Relaxed structures: Mn2Fe3Co5

Hydrostatic pressure was applied to Mn2Fe3Co5. The atoms and the lattice relaxed at each pressure.

Mn2Fe3Co5 (P4/mmm), at 3 GPa, spin-polarized, relaxed in PBEsol:
{"group": "P4/mmm", "cell": {"a": 2.419, "c": 17.21}, "sites": [["Co", "1d", 0.5, 0.5, 0.5], ["Co", "2h", 0.5, 0.5, 0.1027], ["Co", "2h", 0.5, 0.5, 0.2981], ["Fe", "1a", 0, 0, 0], ["Fe", "2g", 0, 0, 0.4001], ["Mn", "2g", 0, 0, 0.1999]]}

Mn2Fe3Co5 (P4/mmm), at 6 GPa, spin-polarized, relaxed in PBEsol:
{"group": "P4/mmm", "cell": {"a": 2.409, "c": 17.154}, "sites": [["Co", "1d", 0.5, 0.5, 0.5], ["Co", "2h", 0.5, 0.5, 0.1024], ["Co", "2h", 0.5, 0.5, 0.2984], ["Fe", "1a", 0, 0, 0], ["Fe", "2g", 0, 0, 0.4002], ["Mn", "2g", 0, 0, 0.1999]]}

Mn2Fe3Co5 (P4/mmm), at 12 GPa, spin-polarized, relaxed in PBEsol:
{"group": "P4/mmm", "cell": {"a": 2.391, "c": 17.048}, "sites": [["Co", "1d", 0.5, 0.5, 0.5], ["Co", "2h", 0.5, 0.5, 0.102], ["Co", "2h", 0.5, 0.5, 0.2989], ["Fe", "1a", 0, 0, 0], ["Fe", "2g", 0, 0, 0.4004], ["Mn", "2g", 0, 0, 0.2]]}
